Relaxed structures from a DFT study of W on Y's site in YOF (R-3m)

They can include metastable forms and reference structures, such as a clean host or a free molecule. Learned potentials proposed many of the starting structures, and made any amorphous part.

A periodic cell (F22O22WY21, charge -1, net moment 4 μB), relaxed in DD-RSH-CAM:
66
Lattice="7.5924 -6.5752 0 -7.5924 -2.1917 6.2998 -1.8981 -7.6711 -6.2998" pbc="T T T"
F 0.023 -8.798 -5.63
Y -1.898 -9.929 -4.606
Y 3.782 -13.142 -4.519
Y 1.906 -9.859 -4.538
O -1.883 -7.676 -4.107
O 0.028 -10.985 -4
O 3.811 -10.936 -4.012
O 1.93 -7.666 -4.03
O -3.946 -6.493 -2.36
O 0.025 -13.171 -2.291
O -1.929 -10.003 -2.324
O 1.916 -9.861 -2.278
O 5.7 -9.836 -2.316
O 0.108 -6.484 -2.319
W -1.244 -8.052 -2.2
Y -5.629 -7.686 -1.751
Y 1.963 -7.664 -1.763
Y -3.821 -10.954 -1.74
Y 0.039 -11.014 -1.747
Y 3.83 -11.009 -1.737
Y 5.688 -7.665 -1.741
Y -0.034 -4.372 -1.734
F -5.691 -12.06 -0.692
F -1.876 -12.088 -0.692
F 1.865 -12.044 -0.653
F -7.581 -8.786 -0.679
F 3.81 -8.742 -0.691
F 1.949 -5.478 -0.675
F -0.01 -2.191 -0.685
F -3.966 -8.874 -0.616
F -0.029 -8.766 -0.596
F -1.889 -5.273 -0.597
F -1.885 -14.246 0.683
F -3.771 -11.008 0.69
F -0.018 -10.951 0.69
F 1.885 -7.682 0.667
F 5.701 -7.686 0.684
F -5.724 -7.631 0.708
F -3.863 -4.367 0.709
F 0.07 -4.375 0.702
F 3.819 -4.378 0.706
F -1.908 -7.651 0.876
Y -1.906 -12.045 1.739
Y 3.785 -8.784 1.727
Y -7.54 -8.731 1.686
Y -3.768 -8.744 1.693
Y -1.91 -5.501 1.715
Y 1.92 -5.496 1.746
Y -0.029 -8.745 1.758
Y -5.715 -5.459 1.751
O -1.901 -9.866 2.307
O 1.865 -9.853 2.304
O -7.604 -6.56 2.287
O -3.831 -6.55 2.313
O 0.023 -6.555 2.318
O 3.784 -6.616 2.265
O -1.909 -3.302 2.262
O -3.779 -8.755 3.99
O -0.011 -8.756 4.019
O -5.711 -5.466 4.017
O -1.903 -5.486 4.003
O -3.816 -2.225 3.967
Y -3.801 -6.568 4.556
Y 0 -6.561 4.565
Y -5.699 -3.281 4.552
F -1.905 -7.666 5.607

A periodic cell (F22O22WY21, charge -3, net moment 2 μB), relaxed in DD-RSH-CAM:
66
Lattice="7.5924 -6.5752 0 -7.5924 -2.1917 6.2998 -1.8981 -7.6711 -6.2998" pbc="T T T"
F 0.104 -8.948 -5.731
Y 3.864 -13.217 -4.651
Y -1.881 -9.909 -4.588
Y 1.93 -9.885 -4.549
O -1.736 -7.788 -4.325
O 1.93 -7.684 -4.054
O 3.727 -11.076 -3.958
O 0.037 -10.959 -3.957
O -1.859 -9.764 -2.354
W -2.524 -7.668 -2.355
O 0.018 -13.147 -2.265
O 1.93 -9.842 -2.342
O 5.684 -9.823 -2.343
O 0.218 -6.494 -2.338
Y -3.781 -10.898 -1.829
Y 5.686 -7.677 -1.769
Y -0.024 -4.432 -1.751
Y 3.871 -11.037 -1.708
Y 0.015 -10.879 -1.733
Y -5.628 -7.764 -1.743
Y 1.894 -7.687 -1.742
O -3.823 -6.602 -1.378
F -5.6 -12.045 -0.796
F -1.92 -11.982 -0.809
F -7.58 -8.825 -0.683
F 3.806 -8.823 -0.694
F 1.955 -5.45 -0.67
F -0.045 -2.185 -0.722
F 1.77 -11.833 -0.604
F 0.233 -8.872 -0.563
F -4.146 -9.127 -0.452
F -1.801 -5.073 -0.488
F -1.88 -14.162 0.614
F 5.626 -7.692 0.596
F 3.791 -4.328 0.625
F -5.765 -7.581 0.708
F 1.987 -7.615 0.707
F 0.158 -4.344 0.719
F -3.747 -11.157 0.794
F -0.142 -10.984 0.758
F -3.845 -4.365 0.793
F -1.914 -7.673 0.871
Y -3.793 -8.752 1.744
Y -0.039 -8.76 1.708
Y 3.818 -8.728 1.73
Y -1.922 -5.521 1.715
Y -5.723 -5.449 1.722
Y -1.935 -12.105 1.778
Y -7.555 -8.722 1.804
Y 1.93 -5.448 1.767
O -1.93 -9.862 2.309
O 1.843 -9.843 2.262
O -3.842 -6.571 2.321
O 0.038 -6.561 2.283
O -7.598 -6.535 2.302
O 3.779 -6.485 2.285
O -1.889 -3.332 2.251
O -3.866 -2.248 3.917
O -3.792 -8.765 4.02
O -0.01 -8.753 3.988
O -5.702 -5.459 4.006
O -1.879 -5.499 3.963
Y 0.027 -6.546 4.524
Y -5.718 -3.294 4.538
Y -3.803 -6.553 4.552
F -1.87 -7.659 5.551

A periodic cell (F22O22WY21, net moment 3 μB), relaxed in DD-RSH-CAM:
66
Lattice="7.5924 -6.5752 0 -7.5924 -2.1917 6.2998 -1.8981 -7.6711 -6.2998" pbc="T T T"
F -0.018 -8.774 -5.604
Y 3.738 -13.117 -4.546
Y 1.902 -9.85 -4.538
O 0.004 -10.976 -3.98
O 3.796 -10.935 -4.015
O -1.908 -7.654 -4.04
O 1.911 -7.646 -4.017
O -3.915 -6.511 -2.372
O 0.034 -13.173 -2.289
O -1.896 -9.875 -2.282
O 1.911 -9.854 -2.273
O 5.709 -9.848 -2.325
W -1.319 -8.009 -2.26
O 0.018 -6.582 -2.276
Y -5.617 -7.69 -1.76
Y -3.831 -10.959 -1.718
Y 0.07 -11.037 -1.728
Y 3.84 -11.019 -1.736
Y 2 -7.677 -1.745
Y 5.7 -7.665 -1.749
Y -0.032 -4.371 -1.728
F -1.875 -12.055 -0.722
F -5.701 -12.039 -0.679
F 1.893 -12.042 -0.665
F -7.567 -8.789 -0.682
F -0.091 -8.738 -0.654
F 3.828 -8.744 -0.69
F 1.915 -5.503 -0.717
F -0.008 -2.211 -0.685
F -3.971 -8.887 -0.611
F -1.881 -5.263 -0.593
F -1.877 -14.261 0.683
F -3.775 -11.011 0.707
F -0.003 -10.961 0.684
F 1.875 -7.698 0.652
F 5.74 -7.677 0.699
F -5.72 -7.628 0.696
F -3.841 -4.362 0.73
F 0.083 -4.376 0.697
F 3.782 -4.372 0.705
F -1.908 -7.651 0.892
Y -7.501 -8.714 1.625
Y 0.005 -2.297 1.642
Y -1.903 -12.054 1.741
Y 3.798 -8.789 1.728
Y -3.75 -8.744 1.696
Y -1.915 -5.513 1.726
Y 1.911 -5.507 1.75
Y -0.031 -8.744 1.753
Y -5.703 -5.457 1.759
O -1.892 -9.881 2.303
O 1.872 -9.849 2.302
O -7.586 -6.606 2.308
O -3.834 -6.556 2.317
O 0.025 -6.553 2.32
O 3.78 -6.615 2.254
O -1.857 -3.297 2.291
O -3.772 -8.766 3.989
O -0.006 -8.755 4.017
O -5.715 -5.465 4.019
O -1.911 -5.481 4.011
O -3.801 -2.227 3.959
Y -5.695 -3.282 4.539
Y -3.804 -6.568 4.554
Y -0.007 -6.563 4.558
F -1.914 -7.662 5.613

A periodic cell (F22O22WY21, charge -4, net moment 3 μB), relaxed in DD-RSH-CAM:
66
Lattice="7.5924 -6.5752 0 -7.5924 -2.1917 6.2998 -1.8981 -7.6711 -6.2998" pbc="T T T"
F 0.23 -8.994 -5.728
O -1.833 -7.697 -5.392
Y 3.965 -13.283 -4.585
Y 1.938 -9.891 -4.575
Y -1.918 -9.71 -4.603
O 0.026 -10.954 -3.966
O 3.774 -11.028 -4.02
O 1.89 -7.665 -4.005
O 1.938 -9.881 -2.375
O 0.019 -13.144 -2.266
O 5.668 -9.799 -2.301
O -1.707 -9.68 -2.28
W -2.132 -7.568 -2.329
O -0.052 -6.796 -2.219
O -3.852 -6.556 -2.044
Y 3.846 -11 -1.776
Y -3.708 -10.778 -1.825
Y -5.63 -7.744 -1.757
Y 0.043 -10.913 -1.748
Y 1.87 -7.732 -1.75
Y 5.71 -7.649 -1.711
Y -0.119 -4.547 -1.729
F -1.916 -11.879 -0.86
F -5.506 -12.057 -0.771
F 1.836 -5.523 -0.788
F 3.678 -8.88 -0.703
F -7.511 -8.773 -0.726
F -0.053 -2.281 -0.737
F 1.882 -11.939 -0.64
F -4.105 -8.992 -0.451
F 0.336 -8.982 -0.484
F -1.923 -5.121 -0.458
F -1.787 -13.932 0.532
F 5.441 -7.776 0.56
F 3.666 -4.348 0.611
F -5.74 -7.556 0.734
F 1.971 -7.591 0.746
F 0.1 -4.414 0.733
F -0.082 -11.093 0.787
F -3.723 -11.044 0.823
F -1.913 -7.651 0.891
F -3.863 -4.371 0.875
Y -7.758 -8.787 1.74
Y -0.038 -8.747 1.743
Y -1.912 -12.089 1.816
Y -3.813 -8.76 1.782
Y 3.784 -8.75 1.767
Y -5.728 -5.479 1.794
Y -1.883 -5.489 1.773
Y 1.923 -5.443 1.783
O -1.901 -9.847 2.336
O 1.814 -9.849 2.316
O 0.044 -6.572 2.318
O 3.78 -6.536 2.318
O -1.849 -3.29 2.283
O -7.575 -6.608 2.395
O -3.826 -6.577 2.357
O -3.791 -8.782 4.049
O -0.02 -8.743 4.011
O -5.69 -5.462 4.046
O -1.852 -5.481 3.978
O -3.861 -2.257 3.959
Y 0.023 -6.554 4.57
Y -3.788 -6.535 4.575
Y -5.748 -3.291 4.598
F -1.926 -7.602 5.59

A periodic cell (F22O22WY21, charge -3, net moment 2 μB), relaxed in HSE06:
66
Lattice="7.5924 -6.5752 0 -7.5924 -2.1917 6.2998 -1.8981 -7.6711 -6.2998" pbc="T T T"
F 0.103 -8.934 -5.724
Y 3.857 -13.222 -4.642
Y -1.897 -9.895 -4.575
Y 1.926 -9.885 -4.548
O -1.728 -7.771 -4.314
O 1.932 -7.682 -4.051
O 3.731 -11.076 -3.952
O 0.027 -10.952 -3.952
O 0.023 -13.148 -2.263
O -1.865 -9.752 -2.33
O 1.934 -9.847 -2.338
O 5.686 -9.822 -2.34
W -2.496 -7.655 -2.346
O 0.181 -6.513 -2.33
Y -3.782 -10.898 -1.825
Y 5.685 -7.672 -1.77
Y -0.026 -4.434 -1.751
Y 3.872 -11.039 -1.711
Y 0.012 -10.881 -1.73
Y -5.619 -7.759 -1.746
Y 1.889 -7.69 -1.742
O -3.799 -6.609 -1.359
F -5.605 -12.043 -0.792
F -1.918 -11.985 -0.806
F -7.575 -8.818 -0.685
F 3.799 -8.821 -0.699
F 1.949 -5.454 -0.669
F -0.045 -2.181 -0.717
F 1.769 -11.853 -0.609
F 0.208 -8.858 -0.58
F -4.119 -9.116 -0.462
F -1.798 -5.092 -0.496
F -1.879 -14.166 0.618
F 5.626 -7.697 0.599
F 3.79 -4.328 0.632
F -5.756 -7.584 0.705
F 1.98 -7.617 0.707
F 0.152 -4.34 0.721
F -3.749 -11.157 0.781
F -0.14 -10.983 0.754
F -1.912 -7.674 0.821
F -3.846 -4.366 0.78
Y -0.038 -8.758 1.7
Y -3.787 -8.75 1.738
Y 3.819 -8.729 1.734
Y -1.918 -5.526 1.712
Y -5.72 -5.449 1.722
Y -1.937 -12.107 1.778
Y -7.547 -8.723 1.797
Y 1.927 -5.446 1.768
O -1.93 -9.861 2.303
O 1.845 -9.845 2.26
O -3.836 -6.57 2.318
O 0.036 -6.563 2.28
O -7.595 -6.538 2.302
O 3.778 -6.488 2.29
O -1.895 -3.338 2.251
O -3.869 -2.247 3.921
O -3.797 -8.763 4.018
O -0.01 -8.753 3.983
O -5.704 -5.464 4.008
O -1.877 -5.499 3.965
Y 0.029 -6.548 4.527
Y -5.72 -3.294 4.539
Y -3.803 -6.553 4.555
F -1.868 -7.663 5.55

A periodic cell (F22O22WY21, charge -1, net moment 4 μB), relaxed in HSE06:
66
Lattice="7.5924 -6.5752 0 -7.5924 -2.1917 6.2998 -1.8981 -7.6711 -6.2998" pbc="T T T"
F 0.021 -8.795 -5.625
Y -1.899 -9.924 -4.601
Y 3.777 -13.137 -4.519
Y 1.908 -9.857 -4.538
O -1.892 -7.671 -4.115
O 0.027 -10.986 -3.997
O 3.812 -10.935 -4.009
O 1.935 -7.661 -4.03
O 0.026 -13.174 -2.291
O -1.933 -10.006 -2.313
O 1.917 -9.862 -2.274
O 5.697 -9.836 -2.316
O -3.926 -6.506 -2.348
O 0.107 -6.477 -2.309
W -1.231 -8.06 -2.232
Y 1.964 -7.667 -1.762
Y -3.833 -10.964 -1.738
Y 0.043 -11.018 -1.743
Y 3.828 -11.011 -1.736
Y -5.63 -7.685 -1.75
Y 5.69 -7.661 -1.741
Y -0.032 -4.358 -1.731
F -5.696 -12.061 -0.687
F -1.877 -12.086 -0.693
F 1.869 -12.047 -0.65
F -7.581 -8.784 -0.679
F 3.812 -8.744 -0.693
F 1.946 -5.479 -0.676
F -0.012 -2.185 -0.679
F -3.95 -8.868 -0.624
F -0.034 -8.763 -0.596
F -1.886 -5.288 -0.602
F -1.888 -14.248 0.683
F -3.77 -11.004 0.689
F -0.018 -10.946 0.691
F 1.882 -7.686 0.665
F 5.698 -7.682 0.685
F -5.72 -7.632 0.708
F -3.861 -4.371 0.707
F 0.069 -4.375 0.703
F 3.815 -4.376 0.707
F -1.906 -7.651 0.849
Y -1.904 -12.047 1.735
Y 3.784 -8.787 1.724
Y -7.544 -8.731 1.69
Y -3.759 -8.74 1.691
Y -1.911 -5.508 1.717
Y 1.921 -5.501 1.743
Y -0.036 -8.74 1.764
Y -5.717 -5.458 1.754
O -1.902 -9.87 2.304
O 1.862 -9.85 2.305
O -7.605 -6.561 2.292
O -3.834 -6.551 2.309
O 0.025 -6.552 2.314
O 3.787 -6.619 2.267
O -1.908 -3.305 2.264
O -3.782 -8.755 3.987
O -0.008 -8.756 4.023
O -5.712 -5.464 4.021
O -1.903 -5.486 4.001
O -3.816 -2.222 3.966
Y -3.801 -6.565 4.556
Y -0.004 -6.562 4.563
Y -5.699 -3.282 4.556
F -1.908 -7.664 5.608
